Relaxed structures: La3Rh2CuIn3

One point defect at a time was put into La3Rh2CuIn3: Cu-on-In antisite; La-on-In antisite; In-on-La antisite. The perfect cell has 27 atoms. Its lattice was held, and the atoms relaxed.

La3Rh2CuIn3 (P31m), relaxed in r2SCAN:
{"group": "P31m", "cell": {"a": 7.604, "c": 4.16}, "sites": [["Cu", "1a", 0, 0, 0.0001], ["In", "3c", 0, 0.7594, 0.4996], ["La", "3c", 0, 0.4193, 0.9993], ["Rh", "2b", "1/3", "2/3", 0.5016]]}

La3Rh2CuIn3 (P31m), relaxed in PBEsol:
{"group": "P31m", "cell": {"a": 7.503, "c": 4.122}, "sites": [["Cu", "1a", 0, 0, 0.9999], ["In", "3c", 0, 0.2424, 0.5003], ["La", "3c", 0, 0.5815, 0.0005], ["Rh", "2b", "1/3", "2/3", 0.4988]]}

A neutral Cu-on-In antisite in La3Rh2CuIn3 (P31m), 27-atom cell, relaxed in r2SCAN:
27
Lattice="7.6035 0 4.16 -3.8018 6.5849 4.16 -3.8018 -6.5849 4.16" pbc="T T T"
In 0.905 -1.597 2.104
In -1.845 0 2.066
In 0.905 1.597 2.104
La 3.254 0 4.084
La -1.609 -2.775 4.163
Cu -0.021 0 4.161
La -1.609 2.775 4.163
Rh -0.024 -4.378 6.246
Rh -3.812 -2.203 6.245
Rh 3.804 -2.224 6.229
In 0.94 -1.582 6.212
In 0.94 1.582 6.212
Rh -3.812 2.203 6.245
Rh 3.804 2.224 6.229
Rh -0.024 4.378 6.246
In -1.836 0 6.252
La 2.186 -3.856 8.289
Cu -0.02 0 8.337
La 3.187 0 8.327
La 2.186 3.856 8.289
La -1.595 -2.705 8.351
La -4.351 0 8.387
La -1.595 2.705 8.351
In 0.895 -1.56 10.404
Cu -1.716 0 10.398
In 0.895 1.56 10.404
Cu -0.032 0 12.46

A neutral Cu-on-In antisite in La3Rh2CuIn3 (P31m), 27-atom cell, relaxed in PBEsol:
27
Lattice="7.503 0 4.1217 -3.7515 6.4978 4.1217 -3.7515 -6.4978 4.1217" pbc="T T T"
In 0.907 -1.587 2.081
In -1.83 0 2.058
In 0.907 1.587 2.081
La -1.581 -2.735 4.121
Cu -0.011 0 4.12
La 3.207 0 4.057
Cu 7.471 0 4.107
La -1.581 2.735 4.121
Rh 0.005 -4.344 6.188
Rh -3.766 -2.17 6.183
Rh 3.754 -2.186 6.174
In 0.927 -1.576 6.16
In -1.823 0 6.182
In 0.927 1.576 6.16
Rh -3.766 2.17 6.183
Rh 3.754 2.186 6.174
Rh 0.005 4.344 6.188
La 2.16 -3.813 8.217
La 3.131 0 8.25
La 2.16 3.813 8.217
La -1.574 -2.663 8.275
La -4.299 0 8.302
Cu -0.029 0 8.258
La -1.574 2.663 8.275
In 0.879 -1.549 10.308
Cu -1.735 0 10.305
In 0.879 1.549 10.308

A neutral La-on-In antisite in La3Rh2CuIn3 (P31m), 27-atom cell, relaxed in r2SCAN:
27
Lattice="7.6035 0 4.16 -3.8018 6.5849 4.16 -3.8018 -6.5849 4.16" pbc="T T T"
Cu 0.021 0 0.024
In -1.833 0 2.016
In 0.953 -1.543 2.099
In 0.953 1.543 2.099
La -1.583 -2.755 4.146
La -1.583 2.755 4.146
Cu -0.053 0 4.199
La 3.106 0 4.335
Rh 0.018 -4.397 6.243
Rh -3.846 -2.246 6.213
In 0.943 -1.617 6.238
In 0.943 1.617 6.238
Rh -3.846 2.246 6.213
Rh 0.018 4.397 6.243
Rh 3.823 -2.212 6.267
In -1.837 0 6.346
Rh 3.823 2.212 6.267
La -1.514 -2.867 8.244
La -4.564 0 8.158
La -1.514 2.867 8.244
Cu 0.101 0 8.261
La 3.239 0 8.331
La 2.292 -3.75 8.406
La 2.292 3.75 8.406
La -2.1 0 10.333
In 0.873 -1.574 10.381
In 0.873 1.574 10.381

A neutral La-on-In antisite in La3Rh2CuIn3 (P31m), 27-atom cell, relaxed in PBEsol:
27
Lattice="7.503 0 4.1217 -3.7515 6.4978 4.1217 -3.7515 -6.4978 4.1217" pbc="T T T"
Cu 0.024 0 0.021
In -1.82 0 2.004
In 0.935 -1.54 2.085
In 0.935 1.54 2.085
La -1.566 -2.714 4.118
La -1.566 2.714 4.118
Cu -0.054 0 4.157
La 3.067 0 4.265
Rh 0.01 -4.331 6.181
Rh -3.791 -2.205 6.165
Rh 3.772 -2.181 6.205
In 0.939 -1.6 6.175
In 0.939 1.6 6.175
Rh -3.791 2.205 6.165
Rh 3.772 2.181 6.205
Rh 0.01 4.331 6.181
In -1.83 0 6.281
La -4.495 0 8.107
La -1.497 -2.811 8.177
Cu 0.102 0 8.187
La -1.497 2.811 8.177
La 2.255 -3.712 8.314
La 3.185 0 8.254
La 2.255 3.712 8.314
La -2.042 0 10.234
In 0.875 -1.566 10.289
In 0.875 1.566 10.289

A neutral In-on-La antisite in La3Rh2CuIn3 (P31m), 27-atom cell, relaxed in r2SCAN:
27
Lattice="7.6035 0 4.16 -3.8018 6.5849 4.16 -3.8018 -6.5849 4.16" pbc="T T T"
In -1.869 0 2.085
La 3.172 0 4.04
Cu 0.025 0 4.128
La -1.545 -2.801 4.17
Cu 7.552 0 4.173
La -1.545 2.801 4.17
Rh -0.065 -4.493 6.07
Rh -0.065 4.493 6.07
In -2.925 -4.944 6.181
Rh 3.803 -2.225 6.232
In 0.958 -1.59 6.237
In 0.958 1.59 6.237
Rh 3.803 2.225 6.232
In -2.925 4.944 6.181
Rh -3.786 -2.076 6.404
In -1.795 0 6.357
Rh -3.786 2.076 6.404
La 2.152 -3.809 8.315
La -1.587 -2.757 8.322
In -4.458 0 8.318
Cu 0.107 0 8.348
La -1.587 2.757 8.322
La 2.152 3.809 8.315
La 3.251 0 8.43
In -1.856 0 10.282
In 0.931 -1.58 10.468
In 0.931 1.58 10.468

A neutral In-on-La antisite in La3Rh2CuIn3 (P31m), 27-atom cell, relaxed in PBEsol:
27
Lattice="7.503 0 4.1217 -3.7515 6.4978 4.1217 -3.7515 -6.4978 4.1217" pbc="T T T"
In -1.855 0 2.059
La 3.127 0 4.014
La -1.536 -2.749 4.13
Cu 0.015 0 4.093
Cu 7.465 0 4.131
La -1.536 2.749 4.13
Rh -0.046 -4.396 6.031
Rh -0.046 4.396 6.031
In -2.878 -4.875 6.133
In -2.878 4.875 6.133
Rh 3.752 -2.184 6.177
In 0.94 -1.579 6.177
In 0.94 1.579 6.177
Rh 3.752 2.184 6.177
Rh -3.737 -2.08 6.333
In -1.795 0 6.298
Rh -3.737 2.08 6.333
La 2.131 -3.765 8.236
La -1.554 -2.724 8.246
In -4.406 0 8.246
La -1.554 2.724 8.246
La 2.131 3.765 8.236
Cu 0.1 0 8.27
La 3.198 0 8.34
In -1.847 0 10.195
In 0.926 -1.571 10.363
In 0.926 1.571 10.363
